Crystal record: BaCu2Bi4 (Cmmm)

This crystal was modelled from BaAu2Bi4 (Cmmm) by replacing Au by Cu.

We optimised the atoms and lattice with plane-wave r2SCAN+D3(BJ) in VASP, keeping the symmetry. For comparison we relaxed it with rev-vdW-DF2 (VASP).

Computing times, on virtual CPUs of a shared Intel Xeon server
Method | k-points | One run
r2SCAN+D3(BJ) (VASP) | 9×8×8 | 5 min on 16 CPUs
rev-vdW-DF2 (VASP) | 9×8×8 | 3.3 min on 8 CPUs
One run is the wall time to compute the 7-atom cell from scratch, at fixed geometry with those k-points, plus any analysis of its bands, orbitals and charges, which differs between methods.

In a related crystal, the density of states at E_F still moved on a denser k-mesh. The density of states is a broadened average over interpolated bands, and can be 20% or more from the value at the Fermi level itself.

{"space_group": "Cmmm (No. 65)", "abc_angstrom": [4.622, 18.31, 4.615], "angles": [90, 90, 90], "sites": [["Ba", "2a", 0, 0, 0], ["Cu", "4j", 0, 0.4308, 0.5], ["Bi", "4i", 0, 0.3391, 0], ["Bi", "4j", 0, 0.1592, 0.5]]}

Property | Method and value
Formation energy (eV/atom) | r2SCAN+D3(BJ) gives −0.095, rev-vdW-DF2 gives −0.127
Volume per atom (Å³) | r2SCAN+D3(BJ) gives 27.90, rev-vdW-DF2 gives 28.15
Density of states at E_F (states/eV per atom) | r2SCAN+D3(BJ) gives 0.41, rev-vdW-DF2 gives 0.48

It has no band gap in r2SCAN+D3(BJ).